Orthorhombic Hg2ZnTeS2 from first principles

This crystal was modelled from Hg2ZnTe3 (Imm2; itself made from HgTe by substitution) by replacing 66.7% of the Te by S in an ordered pattern.

The DFT code relaxed the cell in PBE, with the DFT code's soft PAW datasets, plane waves to 420 eV, Gaussian smearing of 0.02 eV. A copy was also relaxed with the machine-learned potential PET-MAD-S 1.6 and r2SCAN.

Computing times, on virtual CPUs of a shared Intel Xeon (Granite Rapids) server
Method | k-points | One run
PBE | 5×5×5 | 71 s on 1 CPU
r2SCAN | 5×5×5 | 42 s on 1 CPU
PET-MAD-S 1.6 | n/a | under 1 s on 1 CPU
One run is the wall time to compute the 6-atom cell from scratch, at fixed geometry with those k-points, plus any analysis of its bands, orbitals and charges, which differs between methods.

Spin-orbit coupling is left out of the properties listed below, though the crystal holds Hg and Te. The formation energy's elemental references include the S8 molecule.

Property | PBE | PET-MAD-S 1.6 | r2SCAN
Band gap (eV) | 0.00 | n/a | 0.19
Formation energy (eV/atom) | −0.305 | −0.408 | n/a
Volume per atom (Å³) | 27.50 | 26.63 | 26.60
Bulk modulus (GPa) | 48 | 52 | 56
Shear modulus (GPa) | 18 | 17 | 19
Debye temperature from elasticity (K) | 183 | 177 | 185

It has no band gap in PBE.

At 0 K, PBE finds no imaginary vibration at the zone centre. Its PBE energy of mixing from Hg2ZnTe3 and Hg2ZnS3 in the Imm2 structure is +22 meV/atom.

data_Hg2ZnTeS2
_symmetry_space_group_name_H-M 'Imm2'
_symmetry_Int_Tables_number 44
_cell_length_a 4.291
_cell_length_b 12.652
_cell_length_c 6.078
_cell_angle_alpha 90
_cell_angle_beta 90
_cell_angle_gamma 90
loop_
_atom_site_label
_atom_site_fract_x
_atom_site_fract_y
_atom_site_fract_z
Zn1 0.5 0 0.4605
S1 0 0.3396 0.7655
Te1 0 0 0.7208
Hg1 0 0.1719 0.0189

Zn has 2 S at 2.35 and 2 Te at 2.67 Å; Hg has 3 S at 2.62 and 1 Te at 2.83 Å.